Relaxed structures: Pd3AuIn

Films of Pd3AuIn with (100) faces were cut to different thicknesses. Each has the bulk's composition, and bare surfaces. Indices refer to the conventional cell of the ordered crystal (Cmcm). The in-plane lattice was held at the bulk's, and all atoms relaxed.

Pd3AuIn (Cmcm), relaxed in PBEsol:
{"group": "Cmcm", "cell": {"a": 4.596, "b": 12.568, "c": 5.661}, "sites": [["Au", "4c", 0, 0.3796, 0.75], ["In", "4c", 0, 0.3825, 0.25], ["Pd", "4c", 0, 0.0002, 0.25], ["Pd", "8f", 0, 0.1872, 0.0033]]}

The (100) surface of Pd3AuIn (Cmcm), 4.6 Å film, relaxed in r2SCAN:
20
Lattice="12.679 0 0 0 5.7251 0 0 0 15.2985" pbc="T T F"
Pd 3.934 0.001 6.464
Pd 6.343 1.431 6.462
Pd 3.934 2.862 6.464
Pd 8.745 2.864 6.464
Pd 6.336 4.294 6.462
Pd 8.745 5.724 6.464
Au 1.521 1.431 6.554
In 11.167 1.431 6.613
In 1.512 4.294 6.613
Au 11.158 4.294 6.554
In 4.827 1.431 8.686
Au 7.861 1.431 8.745
Au 4.818 4.294 8.745
In 7.852 4.294 8.686
Pd 10.274 0.001 8.834
Pd 0.003 1.431 8.836
Pd 2.405 2.864 8.834
Pd 10.274 2.862 8.834
Pd 12.676 4.294 8.836
Pd 2.405 5.724 8.834

The (100) surface of Pd3AuIn (Cmcm), 4.6 Å film, relaxed in PBEsol:
20
Lattice="12.5682 0 0 0 5.6614 0 0 0 15.2985" pbc="T T F"
Pd 3.917 0.004 6.489
Au 1.514 1.415 6.548
Pd 6.289 1.415 6.474
Pd 3.917 2.826 6.489
Pd 8.651 2.835 6.489
Pd 6.279 4.246 6.474
Au 11.054 4.246 6.548
Pd 8.651 5.657 6.489
In 11.089 1.415 6.575
In 1.48 4.246 6.575
In 4.805 1.415 8.723
In 7.764 4.246 8.723
Pd 10.201 0.004 8.809
Pd 0.005 1.415 8.825
Au 7.798 1.415 8.75
Pd 2.367 2.835 8.809
Pd 10.201 2.826 8.809
Au 4.77 4.246 8.75
Pd 12.563 4.246 8.825
Pd 2.367 5.657 8.809

The (100) surface of Pd3AuIn (Cmcm), 6.9 Å film, relaxed in r2SCAN:
30
Lattice="12.679 0 0 0 5.7251 0 0 0 17.597" pbc="T T F"
Au 1.527 1.431 6.45
Au 11.152 4.294 6.45
Pd 3.955 0.001 6.509
In 11.145 1.431 6.542
Pd 3.955 2.861 6.509
Pd 8.724 2.864 6.509
In 1.534 4.294 6.542
Pd 8.724 5.724 6.509
Pd 6.334 1.431 6.56
Pd 6.345 4.294 6.56
Pd 2.366 0.031 8.798
Pd 0.018 1.431 8.798
In 4.846 1.431 8.798
Au 7.891 1.431 8.798
Pd 2.366 2.831 8.798
Pd 10.313 2.894 8.798
Au 4.788 4.294 8.798
In 7.833 4.294 8.798
Pd 12.661 4.294 8.798
Pd 10.313 5.694 8.798
Pd 6.334 1.431 11.037
Pd 6.345 4.294 11.037
Pd 3.955 0.001 11.088
Au 1.527 1.431 11.147
In 11.145 1.431 11.055
Pd 3.955 2.861 11.088
Pd 8.724 2.864 11.088
In 1.534 4.294 11.055
Au 11.152 4.294 11.147
Pd 8.724 5.724 11.088

The (100) surface of Pd3AuIn (Cmcm), 6.9 Å film, relaxed in PBEsol:
30
Lattice="12.5682 0 0 0 5.6614 0 0 0 17.597" pbc="T T F"
Pd 3.928 0.001 6.523
Au 1.519 1.415 6.475
In 11.063 1.415 6.536
Pd 3.928 2.83 6.523
Pd 8.64 2.831 6.523
In 1.505 4.246 6.536
Au 11.05 4.246 6.475
Pd 8.64 5.661 6.523
Pd 6.283 1.415 6.553
Pd 6.285 4.246 6.553
Pd 2.35 0.027 8.798
Pd 0.02 1.415 8.798
In 4.821 1.415 8.798
Au 7.814 1.415 8.798
Pd 2.35 2.804 8.798
Pd 10.218 2.858 8.798
Au 4.755 4.246 8.798
In 7.747 4.246 8.798
Pd 12.548 4.246 8.798
Pd 10.218 5.635 8.798
Pd 6.283 1.415 11.044
Pd 6.285 4.246 11.044
Pd 3.928 0.001 11.074
Au 1.519 1.415 11.122
In 11.063 1.415 11.061
Pd 3.928 2.83 11.074
Pd 8.64 2.831 11.074
In 1.505 4.246 11.061
Au 11.05 4.246 11.122
Pd 8.64 5.661 11.074

The (100) surface of Pd3AuIn (Cmcm), 9.2 Å film, relaxed in r2SCAN:
40
Lattice="12.679 0 0 0 5.7251 0 0 0 19.8955" pbc="T T F"
Pd 3.936 0.005 6.496
Au 1.497 1.431 6.482
Pd 6.334 1.431 6.523
Pd 3.936 2.857 6.496
Pd 8.743 2.868 6.496
Pd 6.345 4.294 6.523
Au 11.182 4.294 6.482
Pd 8.743 5.72 6.496
In 11.162 1.431 6.552
In 1.517 4.294 6.552
Pd 2.367 0.023 8.814
In 4.838 1.431 8.762
Au 7.884 1.431 8.757
Pd 2.367 2.84 8.814
Pd 10.312 2.886 8.814
Au 4.795 4.294 8.757
In 7.841 4.294 8.762
Pd 10.312 5.702 8.814
Pd 0.005 1.431 8.856
Pd 12.674 4.294 8.856
Pd 6.344 1.431 11.039
Pd 6.335 4.294 11.039
Pd 8.707 0.023 11.081
Au 1.544 1.431 11.138
In 11.177 1.431 11.133
Pd 8.707 2.84 11.081
Pd 3.972 2.886 11.081
In 1.502 4.294 11.133
Au 11.135 4.294 11.138
Pd 3.972 5.702 11.081
In 4.823 1.431 13.344
In 7.856 4.294 13.344
Pd 10.275 0.005 13.4
Au 7.837 1.431 13.413
Pd 12.673 1.431 13.373
Pd 2.404 2.868 13.4
Pd 10.275 2.857 13.4
Pd 0.006 4.294 13.373
Au 4.842 4.294 13.413
Pd 2.404 5.72 13.4

The (100) surface of Pd3AuIn (Cmcm), 9.2 Å film, relaxed in PBEsol:
40
Lattice="12.5682 0 0 0 5.6614 0 0 0 19.8955" pbc="T T F"
Pd 3.914 0.003 6.517
Au 1.497 1.415 6.504
Pd 6.283 1.415 6.533
In 11.078 1.415 6.541
Pd 3.914 2.827 6.517
Pd 8.654 2.834 6.517
In 1.491 4.246 6.541
Pd 6.285 4.246 6.533
Au 11.071 4.246 6.504
Pd 8.654 5.658 6.517
Pd 2.349 0.02 8.814
Pd 0.011 1.415 8.848
In 4.809 1.415 8.777
Au 7.812 1.415 8.772
Pd 2.349 2.81 8.814
Pd 10.22 2.851 8.814
Au 4.756 4.246 8.772
In 7.759 4.246 8.777
Pd 12.557 4.246 8.848
Pd 10.22 5.641 8.814
Pd 6.295 1.415 11.048
Pd 6.273 4.246 11.048
Pd 8.633 0.02 11.082
Au 1.528 1.415 11.124
In 11.093 1.415 11.118
Pd 8.633 2.81 11.082
Pd 3.936 2.851 11.082
In 1.475 4.246 11.118
Au 11.041 4.246 11.124
Pd 3.936 5.641 11.082
Pd 10.198 0.003 13.378
Pd -0.001 1.415 13.363
In 4.793 1.415 13.355
Au 7.781 1.415 13.392
Pd 2.37 2.834 13.378
Pd 10.198 2.827 13.378
Pd 0.001 4.246 13.363
Au 4.787 4.246 13.392
In 7.775 4.246 13.355
Pd 2.37 5.658 13.378
